Relaxed structures: AlAsS2

Hydrostatic pressure was applied to AlAsS2. The atoms and the lattice relaxed at each pressure.

AlAsS2 (P2/c), unstable to distortion according to a learned potential, relaxed in r2SCAN (VASP):
{"group": "P2/c", "cell": {"a": 7.929, "b": 3.417, "c": 5.928, "beta": 104.63}, "sites": [["Al", "2f", 0.5, 0.2535, 0.75], ["As", "2e", 0, 0.1565, 0.25], ["S", "4g", 0.3272, 0.2404, 0.359]]}

AlAsS2 (P2/c), unstable to distortion according to a learned potential, relaxed in WC (GPAW):
{"group": "P2/c", "cell": {"a": 7.912, "b": 3.393, "c": 5.894, "beta": 104.57}, "sites": [["Al", "2f", 0.5, 0.2546, 0.75], ["As", "2e", 0, 0.1614, 0.25], ["S", "4g", 0.3251, 0.24, 0.3583]]}

AlAsS2 (P2/c), at 1.5 GPa, relaxed in r2SCAN (VASP):
{"group": "P2/c", "cell": {"a": 7.898, "b": 3.391, "c": 5.886, "beta": 104.59}, "sites": [["Al", "2f", 0.5, 0.2537, 0.75], ["As", "2e", 0, 0.1567, 0.25], ["S", "4g", 0.3264, 0.2406, 0.3587]]}

AlAsS2 (P2/c), at 1.5 GPa, relaxed in PBEsol (VASP):
{"group": "P2/c", "cell": {"a": 7.88, "b": 3.363, "c": 5.843, "beta": 104.56}, "sites": [["Al", "2f", 0.5, 0.2549, 0.75], ["As", "2e", 0, 0.1614, 0.25], ["S", "4g", 0.3243, 0.24, 0.3579]]}

AlAsS2 (P2/c), at 3 GPa, relaxed in r2SCAN (VASP):
{"group": "P2/c", "cell": {"a": 7.869, "b": 3.367, "c": 5.846, "beta": 104.54}, "sites": [["Al", "2f", 0.5, 0.2538, 0.75], ["As", "2e", 0, 0.1569, 0.25], ["S", "4g", 0.3257, 0.2407, 0.3584]]}

AlAsS2 (P2/c), at 3 GPa, relaxed in PBEsol (VASP):
{"group": "P2/c", "cell": {"a": 7.852, "b": 3.338, "c": 5.802, "beta": 104.52}, "sites": [["Al", "2f", 0.5, 0.2547, 0.75], ["As", "2e", 0, 0.1616, 0.25], ["S", "4g", 0.3235, 0.2404, 0.3576]]}

AlAsS2 (P2/c), at 6 GPa, relaxed in r2SCAN (VASP):
{"group": "P2/c", "cell": {"a": 7.818, "b": 3.324, "c": 5.774, "beta": 104.49}, "sites": [["Al", "2f", 0.5, 0.2539, 0.75], ["As", "2e", 0, 0.1569, 0.25], ["S", "4g", 0.3244, 0.2411, 0.3579]]}

AlAsS2 (P2/c), at 6 GPa, relaxed in PBEsol (VASP):
{"group": "P2/c", "cell": {"a": 7.806, "b": 3.294, "c": 5.729, "beta": 104.46}, "sites": [["Al", "2f", 0.5, 0.2548, 0.75], ["As", "2e", 0, 0.1625, 0.25], ["S", "4g", 0.3222, 0.2409, 0.357]]}

AlAsS2 (P2/c), at 6 GPa, relaxed in WC (GPAW):
{"group": "P2/c", "cell": {"a": 7.809, "b": 3.299, "c": 5.736, "beta": 104.41}, "sites": [["Al", "2f", 0.5, 0.2545, 0.75], ["As", "2e", 0, 0.1623, 0.25], ["S", "4g", 0.3222, 0.2411, 0.3572]]}
